Relaxed structures: Ti2V8GeSi5

One point defect at a time was put into Ti2V8GeSi5: Ti vacancy; Ti-on-V antisite (site 4 of 4); H interstitial. The perfect cell has 32 atoms. Its lattice was held, and the atoms relaxed.

Ti2V8GeSi5 (P1), relaxed in r2SCAN:
32
Lattice="2.3469 0 -6.7391 -2.3469 6.7391 0 9.3874 0 0" pbc="T T T"
Ti 3.53 0 -6.715
Ti 5.857 0 -6.714
Ti 8.224 0 -6.715
Ti 10.551 0 -6.714
V 2.347 2.37 -5.345
V 7.041 2.37 -5.345
V 4.694 4.368 -5.345
V 9.387 4.368 -5.345
Si 2.347 0 -4.437
Si 7.041 0 -4.437
V 4.694 1.415 -4.392
V 9.388 1.415 -4.392
V 2.347 5.325 -4.391
V 7.04 5.325 -4.391
Si 1.173 3.37 -3.376
Si 3.52 3.369 -3.375
Si 5.867 3.37 -3.376
Si 8.214 3.369 -3.375
V 2.347 1.418 -2.367
V 7.04 1.418 -2.367
V 0 5.321 -2.367
V 4.694 5.321 -2.367
Ge 4.693 0 -2.295
Ge 9.387 0 -2.295
V 0 2.4 -1.394
V 4.694 2.4 -1.394
V 2.346 4.339 -1.394
V 7.04 4.339 -1.394
Si 2.347 2.294 -0.002
Si 7.041 2.294 -0.002
Si -0.001 4.445 -0.002
Si 4.693 4.445 -0.002

Ti2V8GeSi5 (started in P1), relaxed in PBEsol (doubtful: it relaxed to a cell whose proportions differ from the given one's by over 8%):
{"group": "C2", "cell": {"a": 4.672, "b": 13.406, "c": 7.099, "beta": 109.21}, "sites": [["Ge", "2a", 0, 0.1704, 0], ["Si", "2a", 0, 0.8291, 0], ["Si", "2b", 0, 0.2504, 0.5], ["Si", "2b", 0, 0.7504, 0.5], ["Si", "4c", 0.1703, 0.5001, 0.3407], ["Ti", "4c", 0.2479, 0.4982, 0], ["V", "4c", 0.1046, 0.3258, 0.2091], ["V", "4c", 0.1049, 0.6756, 0.2097], ["V", "4c", 0.1759, 0.8968, 0.3517], ["V", "4c", 0.1778, 0.1032, 0.3556]]}

A neutral Ti vacancy in Ti2V8GeSi5 (P1), 32-atom cell, relaxed in r2SCAN:
31
Lattice="2.3469 0 -6.7391 -2.3469 6.7391 0 9.3874 0 0" pbc="T T T"
Ti 3.21 0.01 -6.705
Ti 5.866 0 -6.709
Si 4.63 2.211 -6.726
Si 2.273 4.539 -6.733
Ti 6.255 6.73 -6.713
V 7.067 2.337 -5.375
V 2.319 2.43 -5.351
V 4.703 4.36 -5.4
V 9.368 4.367 -5.331
Si 4.776 6.725 -4.531
Si 2.283 0.018 -4.396
V 4.683 1.348 -4.378
V 9.404 1.443 -4.377
V 7.056 5.313 -4.375
V 2.341 5.372 -4.383
Si 5.862 3.34 -3.413
Si 3.517 3.357 -3.374
Si 8.212 3.376 -3.379
Si 1.173 3.404 -3.342
V 7.048 1.409 -2.427
V 4.707 5.311 -2.435
Ge 9.311 0.016 -2.291
V 2.331 1.404 -2.341
V -0.029 5.353 -2.346
Ge 2.408 6.717 -2.21
V -0.02 2.448 -1.372
V 4.706 2.367 -1.388
V 7.019 4.337 -1.424
V 2.362 4.324 -1.331
Si 7.096 2.326 -0.016
Si 4.751 4.396 -0.018

A neutral Ti vacancy in Ti2V8GeSi5 (P1), 32-atom cell, relaxed in PBEsol (doubtful: it relaxed to a cell whose proportions differ from the given one's by over 8%):
31
Lattice="2.3358 0 -6.7031 -2.3358 6.7032 0 9.3432 0 0" pbc="T T T"
Ti 3.196 0.012 -6.668
Ti 5.836 0.002 -6.675
Si 4.608 2.203 -6.689
Si 2.265 4.513 -6.697
Ti 6.215 6.693 -6.679
V 7.036 2.323 -5.355
V 4.683 4.341 -5.376
V 2.309 2.417 -5.324
V 9.323 4.341 -5.309
Si 4.75 6.689 -4.507
Si 2.275 0.017 -4.375
V 4.658 1.334 -4.357
V 2.327 5.352 -4.362
V 9.363 1.426 -4.35
V 7.025 5.293 -4.349
Si 3.501 3.341 -3.356
Si 5.835 3.321 -3.397
Si 8.174 3.356 -3.361
Si 1.168 3.388 -3.323
V 7.015 1.392 -2.415
V 4.687 5.289 -2.421
Ge 9.266 0.015 -2.276
V 2.318 1.391 -2.327
V -0.031 5.333 -2.331
Ge 2.396 6.682 -2.2
V -0.018 2.433 -1.361
V 4.686 2.352 -1.375
V 6.986 4.312 -1.411
V 2.352 4.306 -1.318
Si 7.067 2.307 -0.015
Si 4.727 4.377 -0.018

A neutral Ti-on-V antisite (site 4 of 4) in Ti2V8GeSi5 (P1), 32-atom cell, relaxed in r2SCAN:
32
Lattice="2.3469 0 -6.7391 -2.3469 6.7391 0 9.3874 0 0" pbc="T T T"
Ti 3.53 0.015 -6.724
Ti 5.883 0.007 -6.707
Si 9.322 2.283 -6.733
Si 7.044 4.425 -6.734
Ti 5.879 6.719 -6.708
Ti 8.178 6.727 -6.722
Ti 2.35 2.393 -5.388
V 7.037 2.366 -5.334
V 4.69 4.361 -5.337
V 9.395 4.373 -5.347
V 4.738 1.409 -4.374
V 9.344 1.408 -4.371
V 2.357 5.323 -4.394
V 7.029 5.324 -4.394
Si -0.003 6.734 -4.447
Si 4.697 6.73 -4.424
Si 1.166 3.379 -3.371
Si 3.528 3.37 -3.355
Si 5.87 3.374 -3.362
Si 8.21 3.383 -3.381
V 2.342 1.419 -2.385
V 7.046 1.423 -2.371
V 0 5.337 -2.392
V 4.692 5.311 -2.352
Ge 2.348 6.731 -2.291
Ge 7.038 6.732 -2.29
V -0.008 2.41 -1.422
V 4.701 2.389 -1.384
V 2.33 4.335 -1.378
V 7.057 4.329 -1.387
Si 2.411 2.284 -0.002
Si -0.002 4.502 -0.043

A neutral Ti-on-V antisite (site 4 of 4) in Ti2V8GeSi5 (P1), 32-atom cell, relaxed in PBEsol (doubtful: it relaxed to a cell whose proportions differ from the given one's by over 8%):
32
Lattice="2.3358 0 -6.7031 -2.3358 6.7032 0 9.3432 0 0" pbc="T T T"
Ti 3.514 0.014 -6.686
Ti 5.848 0.007 -6.674
Si 9.287 2.27 -6.701
Si 7.011 4.405 -6.699
Ti 5.848 6.684 -6.675
Ti 8.149 6.691 -6.686
Ti 2.339 2.377 -5.357
V 7.004 2.354 -5.31
V 4.667 4.34 -5.312
V 9.351 4.345 -5.321
V 4.71 1.399 -4.352
V 9.306 1.395 -4.35
V 2.343 5.299 -4.37
V 6.998 5.301 -4.369
Si -0.002 6.694 -4.417
Si 4.673 6.696 -4.403
Si 1.161 3.36 -3.35
Si 8.172 3.362 -3.361
Si 3.511 3.354 -3.337
Si 5.842 3.356 -3.346
V 2.333 1.408 -2.371
V 7.012 1.409 -2.358
V -0.001 5.309 -2.375
V 4.672 5.291 -2.342
Ge 2.336 6.697 -2.281
Ge 7.007 6.697 -2.28
V -0.008 2.392 -1.409
V 4.677 2.376 -1.374
V 2.324 4.318 -1.369
V 7.019 4.311 -1.377
Si 2.391 2.277 -0.003
Si -0.002 4.471 -0.04

A neutral H interstitial in Ti2V8GeSi5 (P1), 32-atom cell, relaxed in r2SCAN:
33
Lattice="2.3469 0 -6.7391 -2.3469 6.7391 0 9.3874 0 0" pbc="T T T"
Ti 5.815 0.001 -6.7
Ti 8.171 0.001 -6.702
Ti 10.6 0.001 -6.699
Si 9.387 2.285 -6.726
Si 2.347 4.419 -6.736
Si 7.041 4.457 -6.729
Ti 1.228 6.736 -6.708
V 7.032 2.369 -5.354
V 9.393 4.374 -5.352
V 2.353 2.357 -5.341
V 4.689 4.377 -5.343
Si 7.026 0.004 -4.417
V 4.701 1.422 -4.39
V 9.384 1.4 -4.39
V 2.355 5.315 -4.381
V 7.035 5.34 -4.396
Si 0.018 6.735 -4.425
Si 1.172 3.363 -3.383
Si 3.519 3.362 -3.374
Si 5.869 3.377 -3.377
Si 8.216 3.376 -3.387
V 2.341 1.431 -2.363
V 7.045 1.457 -2.374
V 0.003 5.302 -2.364
V 4.688 5.287 -2.373
Ge 4.626 0.007 -2.301
Ge 7.104 6.732 -2.298
H 7.04 0.003 -1.401
V 0.006 2.39 -1.399
V 4.688 2.405 -1.383
V 2.337 4.349 -1.398
V 7.052 4.335 -1.384
Si 2.347 2.316 0

A neutral H interstitial in Ti2V8GeSi5 (P1), 32-atom cell, relaxed in PBEsol (doubtful: it relaxed to a cell whose proportions differ from the given one's by over 8%):
33
Lattice="2.3358 0 -6.7031 -2.3358 6.7032 0 9.3432 0 0" pbc="T T T"
Ti 5.791 0.001 -6.666
Ti 8.13 0.001 -6.662
Ti 10.553 0.001 -6.661
Si 9.342 2.27 -6.693
Si 2.336 4.398 -6.701
Si 7.008 4.435 -6.695
Ti 1.219 6.7 -6.674
V 2.343 2.345 -5.318
V 6.999 2.356 -5.33
V 4.666 4.354 -5.319
V 9.35 4.35 -5.329
Si 6.991 0.003 -4.391
V 4.677 1.408 -4.366
V 9.341 1.385 -4.367
V 2.342 5.293 -4.358
V 7.003 5.319 -4.374
Si 0.02 6.699 -4.4
Si 1.167 3.344 -3.365
Si 3.502 3.343 -3.356
Si 5.841 3.36 -3.36
Si 8.177 3.359 -3.37
V 2.33 1.416 -2.351
V 7.011 1.445 -2.362
V 0.003 5.281 -2.353
V 4.666 5.264 -2.361
Ge 4.615 0.007 -2.288
Ge 7.06 6.696 -2.285
H 7.007 0.004 -1.383
V 0.006 2.376 -1.388
V 4.665 2.39 -1.372
V 2.326 4.328 -1.386
V 7.019 4.314 -1.373
Si 2.336 2.303 -0.001
